Relaxed structures: PtSSe

In a sheet of PtSSe, one S atom in 12 was replaced by N or P. All runs used one cell of 36 atoms, in which the atoms and the in-plane lattice relaxed.

N substituting for S in a sheet of PtSSe, 1 in 12, relaxed in PBEsol (VASP):
36
Lattice="0 12.4507 0 -10.7827 -6.2254 0 0 0 15.4914" pbc="T T F"
Se -8.945 -3.089 6.402
Se -1.837 3.136 6.402
Se 0 12.404 6.402
Se -7.173 0.018 6.517
Se -3.58 0.008 6.525
Se -8.978 3.09 6.517
Se -5.415 3.117 6.517
Se -7.203 6.234 6.525
Se -3.61 6.243 6.517
Se 0 6.209 6.525
Se -5.368 9.343 6.517
Se -1.805 9.316 6.517
Pt -9.069 -5.14 7.769
Pt -7.184 -2.073 7.822
Pt -1.713 1.086 7.769
Pt 0 4.054 7.769
Pt -3.598 4.153 7.822
Pt 0 10.371 7.822
Pt -3.577 -2.063 7.861
Pt -8.987 1.016 7.861
Pt -5.372 1.047 7.861
Pt -7.206 4.162 7.861
Pt -1.795 7.242 7.861
Pt -5.41 7.272 7.861
N 0 2.075 8.454
S -7.261 -4.141 9.015
S -9.014 -1.105 9.015
S -1.752 -0.979 9.015
S -3.521 2.085 9.015
S -1.769 5.12 9.015
S -9.03 5.246 9.015
S -5.389 -1.036 9.053
S -7.188 2.075 9.06
S -5.394 5.189 9.053
S -3.594 8.3 9.06
S 0 8.298 9.053

P substituting for S in a sheet of PtSSe, 1 in 12, relaxed in PBEsol (VASP):
36
Lattice="0 12.5479 0 -10.8668 -6.2739 0 0 0 15.4914" pbc="T T F"
Se -3.684 -0.036 6.438
Se -7.183 6.238 6.438
Se 0 6.345 6.438
Se -9.066 -3.143 6.528
Se -5.442 -3.142 6.491
Se -7.253 -0.005 6.491
Se 0 0.012 6.528
Se -9.055 3.146 6.491
Se -5.425 3.132 6.491
Se -1.801 3.131 6.528
Se -3.614 6.269 6.491
Se -1.811 9.42 6.491
Pt -7.243 -2.09 7.825
Pt -3.63 -2.096 7.812
Pt -5.442 1.041 7.812
Pt -1.834 1.032 7.846
Pt -9.055 1.055 7.812
Pt -7.236 4.178 7.812
Pt -3.624 4.184 7.825
Pt 0 4.209 7.846
Pt -9.033 7.306 7.846
Pt -5.425 7.315 7.812
Pt -1.811 7.329 7.812
Pt 0 10.455 7.825
P 0 2.091 8.845
S -9.05 -1.02 9.009
S -5.437 -1.048 9.002
S -7.245 2.091 9.007
S -3.647 2.084 9.009
S -9.037 5.21 9.009
S -5.43 5.226 9.002
S -1.817 5.254 9.009
S -7.22 8.358 9.009
S -3.622 8.365 9.007
S 0 8.369 9.002
S -1.83 11.484 9.009
